Ta3VPt4 (Fmm2)

Ta3VPt4 was built from VPt (Pmma) by replacing 75% of the V by Ta in an ordered pattern.

Method
Our DFT code relaxed the cell in r2SCAN, with our DFT code's soft PAW datasets, plane waves to 500 eV, Gaussian smearing of 0.1 eV. A copy was also relaxed with the hybrid HSE06 (our DFT code) and PBEsol (our DFT code).

Computing times, on virtual CPUs of a shared AMD EPYC server
Method | k-points | One run
r2SCAN (our DFT code) | 9×9×9 | 2.9 min on 2 CPUs
r2SCAN (GPAW) | 9×9×9 | not given
PBEsol (our DFT code) | 9×9×9 | 96 s on 2 CPUs
MS0 (VASP) | 9×9×9 | not given
r2SCAN+D3(BJ) (our DFT code) | 9×9×9 | 1.8 min on 2 CPUs
HSE06 (our DFT code) | 7×7×7 | 2.3 min on 12 CPUs
HSEsol (our DFT code) | 7×7×7 | 1.8 min on 12 CPUs
One run is the wall time to compute the 8-atom cell from scratch, at fixed geometry with those k-points, plus any analysis of its bands, orbitals and charges, which differs between methods.

r2SCAN tends to overstate a metal's moments. HSE06 tends to make a metal's bands too wide and its moments too large, so a GGA is often nearer to measurement. The density of states is a broadened average over interpolated bands, and can be 20% or more from the value at the Fermi level itself. Bulk Ta3VPt4 was computed with parallel spins. At its relaxed geometry under PBEsol, the lower of two antiparallel starts ends within 15 meV per magnetic atom, so the true order is left open. That test may not hold for r2SCAN, which finds much larger moments.

Structure
Orthorhombic, Fmm2 (No. 42), with a = 5.524 Å, b = 9.213 Å, c = 9.925 Å
Ta 8c (0, 0.254, 0.287), 4a (0, 0, 0.467)
V 4a (0, 0, 0.967)
Pt 8b (1/4, 1/4, 0.035), 8d (0.248, 0, 0.211)

Properties
Property | Method and value
Formation energy (eV/atom) | r2SCAN gives −0.677, HSE06 gives −0.803, PBEsol gives −0.629
Spin moment per atom (μB) | r2SCAN gives 0.11, HSE06 gives 0.11, PBEsol gives 0.08
Volume per atom (Å³) | r2SCAN gives 15.78, HSE06 gives 15.74, PBEsol gives 15.47
Density of states within 0.4 eV of E_F (states/eV per atom) | r2SCAN gives 0.58, HSE06 gives 0.39, PBEsol gives 0.76

It has no band gap in r2SCAN, and the states at the Fermi level are mainly Ta d and Pt d. It has none in HSE06 or HSEsol either.

Stability
At 0 K, the machine-learned potential SevenNet-0 finds no imaginary vibration in a supercell of 64 atoms. Its r2SCAN energy of mixing from VPt and TaPt in the Pmma structure is −32 meV/atom.